Relaxed structures: PbHfSi3O9

In PbHfSi3O9, a fraction x of the Pb atoms was replaced by Sr. Every composition used one cell of 28 atoms with 2 of these sites, and the atoms and the lattice relaxed.

SrPbHf2Si6O18 (P312), relaxed in PBEsol (Quantum ESPRESSO):
{"group": "P312", "cell": {"a": 6.613, "c": 10.062}, "sites": [["Hf", "1c", "1/3", "2/3", 0], ["Hf", "1d", "1/3", "2/3", 0.5], ["O", "6l", 0.0887, 0.3942, 0.6154], ["O", "6l", 0.0894, 0.3922, 0.8852], ["O", "6l", 0.4173, 0.1254, 0.2488], ["Pb", "1b", 0, 0, 0.5], ["Si", "6l", 0.4316, 0.0517, 0.7508], ["Sr", "1a", 0, 0, 0]]}
